Relaxed structures: Zr2WTi2C5

A uniaxial stress strained Zr2WTi2C5 along [0001]. Positive strain is tensile. The atoms and the rest of the lattice relaxed, so that the only stress is the imposed one.

Zr2WTi2C5 (R3m), relaxed in PBEsol (VASP):
{"group": "R3m", "cell": {"a": 3.151, "c": 38.591}, "sites": [["C", "3a", 0, 0, 0.0054], ["C", "3a", 0, 0, 0.1943], ["C", "3a", 0, 0, 0.4017], ["C", "3a", 0, 0, 0.5998], ["C", "3a", 0, 0, 0.7982], ["Ti", "3a", 0, 0, 0.0998], ["Ti", "3a", 0, 0, 0.7036], ["W", "3a", 0, 0, 0.4962], ["Zr", "3a", 0, 0, 0.303], ["Zr", "3a", 0, 0, 0.898]]}

Zr2WTi2C5 (R3m), -1% uniaxial strain along [0001], relaxed in r2SCAN (VASP):
{"group": "R3m", "cell": {"a": 3.183, "c": 38.501}, "sites": [["C", "3a", 0, 0, 0.0051], ["C", "3a", 0, 0, 0.1943], ["C", "3a", 0, 0, 0.4017], ["C", "3a", 0, 0, 0.5997], ["C", "3a", 0, 0, 0.7985], ["Ti", "3a", 0, 0, 0.0999], ["Ti", "3a", 0, 0, 0.7036], ["W", "3a", 0, 0, 0.4963], ["Zr", "3a", 0, 0, 0.303], ["Zr", "3a", 0, 0, 0.8979]]}

Zr2WTi2C5 (R3m), -1% uniaxial strain along [0001], relaxed in PBEsol (VASP):
{"group": "R3m", "cell": {"a": 3.159, "c": 38.205}, "sites": [["C", "3a", 0, 0, 0.2018], ["C", "3a", 0, 0, 0.4001], ["C", "3a", 0, 0, 0.5983], ["C", "3a", 0, 0, 0.8057], ["C", "3a", 0, 0, 0.9946], ["Ti", "3a", 0, 0, 0.2963], ["Ti", "3a", 0, 0, 0.9002], ["W", "3a", 0, 0, 0.5039], ["Zr", "3a", 0, 0, 0.102], ["Zr", "3a", 0, 0, 0.6969]]}

Zr2WTi2C5 (R3m), +1% uniaxial strain along [0001], relaxed in r2SCAN (VASP):
{"group": "R3m", "cell": {"a": 3.169, "c": 39.279}, "sites": [["C", "3a", 0, 0, 0.0051], ["C", "3a", 0, 0, 0.1944], ["C", "3a", 0, 0, 0.4018], ["C", "3a", 0, 0, 0.5997], ["C", "3a", 0, 0, 0.7986], ["Ti", "3a", 0, 0, 0.0998], ["Ti", "3a", 0, 0, 0.7033], ["W", "3a", 0, 0, 0.4965], ["Zr", "3a", 0, 0, 0.3028], ["Zr", "3a", 0, 0, 0.898]]}

Zr2WTi2C5 (R3m), +1% uniaxial strain along [0001], relaxed in PBEsol (VASP):
{"group": "R3m", "cell": {"a": 3.143, "c": 38.977}, "sites": [["C", "3a", 0, 0, 0.0053], ["C", "3a", 0, 0, 0.1944], ["C", "3a", 0, 0, 0.4018], ["C", "3a", 0, 0, 0.5998], ["C", "3a", 0, 0, 0.7983], ["Ti", "3a", 0, 0, 0.0997], ["Ti", "3a", 0, 0, 0.7034], ["W", "3a", 0, 0, 0.4964], ["Zr", "3a", 0, 0, 0.3029], ["Zr", "3a", 0, 0, 0.898]]}

Zr2WTi2C5 (R3m), +2% uniaxial strain along [0001], relaxed in r2SCAN (VASP):
{"group": "R3m", "cell": {"a": 3.162, "c": 39.667}, "sites": [["C", "3a", 0, 0, 0.2013], ["C", "3a", 0, 0, 0.4003], ["C", "3a", 0, 0, 0.5981], ["C", "3a", 0, 0, 0.8056], ["C", "3a", 0, 0, 0.9949], ["Ti", "3a", 0, 0, 0.2968], ["Ti", "3a", 0, 0, 0.9002], ["W", "3a", 0, 0, 0.5033], ["Zr", "3a", 0, 0, 0.102], ["Zr", "3a", 0, 0, 0.6973]]}

Zr2WTi2C5 (R3m), +2% uniaxial strain along [0001], relaxed in PBEsol (VASP):
{"group": "R3m", "cell": {"a": 3.136, "c": 39.363}, "sites": [["C", "3a", 0, 0, 0.2016], ["C", "3a", 0, 0, 0.4002], ["C", "3a", 0, 0, 0.5982], ["C", "3a", 0, 0, 0.8056], ["C", "3a", 0, 0, 0.9947], ["Ti", "3a", 0, 0, 0.2967], ["Ti", "3a", 0, 0, 0.9003], ["W", "3a", 0, 0, 0.5035], ["Zr", "3a", 0, 0, 0.102], ["Zr", "3a", 0, 0, 0.6972]]}

Zr2WTi2C5 (R3m), +2% uniaxial strain along [0001], other dimensions held, relaxed in r2SCAN (VASP):
{"group": "R3m", "cell": {"a": 3.176, "c": 39.667}, "sites": [["C", "3a", 0, 0, 0.005], ["C", "3a", 0, 0, 0.1943], ["C", "3a", 0, 0, 0.4018], ["C", "3a", 0, 0, 0.5997], ["C", "3a", 0, 0, 0.7987], ["Ti", "3a", 0, 0, 0.0998], ["Ti", "3a", 0, 0, 0.7032], ["W", "3a", 0, 0, 0.4967], ["Zr", "3a", 0, 0, 0.3027], ["Zr", "3a", 0, 0, 0.898]]}

Zr2WTi2C5 (R3m), +2% uniaxial strain along [0001], other dimensions held, relaxed in PBEsol (VASP):
{"group": "R3m", "cell": {"a": 3.151, "c": 39.363}, "sites": [["C", "3a", 0, 0, 0.2016], ["C", "3a", 0, 0, 0.4002], ["C", "3a", 0, 0, 0.5982], ["C", "3a", 0, 0, 0.8057], ["C", "3a", 0, 0, 0.9948], ["Ti", "3a", 0, 0, 0.2967], ["Ti", "3a", 0, 0, 0.9003], ["W", "3a", 0, 0, 0.5035], ["Zr", "3a", 0, 0, 0.102], ["Zr", "3a", 0, 0, 0.6972]]}
